PdAu2In2Sb (P-4m2)

The starting structure is that of AuIn2 (Fm-3m), with 1/4 of the In replaced by Sb and 1/4 of the In replaced by Pd in one ordered arrangement.

How was it computed?
LDA: plane-wave DFT (VASP), gave the structure
PET-MAD-S 1.6: machine-learned potential, relaxed for itself

Computing times, on virtual CPUs of a shared server
Method | k-points | One run
LDA (VASP) | 8×8×5 | 2.3 min on 1 CPU
r2SCAN+rVV10 (VASP) | 8×8×5 | 5.3 min on 2 CPUs
PET-MAD-S 1.6 | n/a | under 1 s on 1 CPU
One run is the wall time to compute the 6-atom cell from scratch, at fixed geometry with those k-points, plus any analysis of its bands, orbitals and charges, which differs between methods.

A machine-learned potential finds that this structure, once disturbed, distorts and gains at least 28 meV per atom. The density of states is a broadened average over interpolated bands, and can be 20% or more from the value at the Fermi level itself.

What does the calculation predict?
Property | LDA | PET-MAD-S 1.6
Formation energy (eV/atom) | −0.102 | −0.119
Volume per atom (Å³) | 21.63 | 22.48
Density of states at E_F (states/eV per atom) | 0.36 | n/a

It has no band gap in LDA.

What is known of its stability?
At 0 K, PET-MAD-S 1.6 finds a vibration that is very soft or unstable.

Where are the atoms?
data_PdAu2In2Sb
_symmetry_space_group_name_H-M 'P-4m2'
_symmetry_Int_Tables_number 115
_cell_length_a 4.482
_cell_length_b 4.482
_cell_length_c 6.459
_cell_angle_alpha 90
_cell_angle_beta 90
_cell_angle_gamma 90
loop_
_atom_site_label
_atom_site_fract_x
_atom_site_fract_y
_atom_site_fract_z
Pd1 0 0 0.5
In1 0.5 0.5 0.5
In2 0 0 0
Sb1 0.5 0.5 0
Au1 0 0.5 0.2543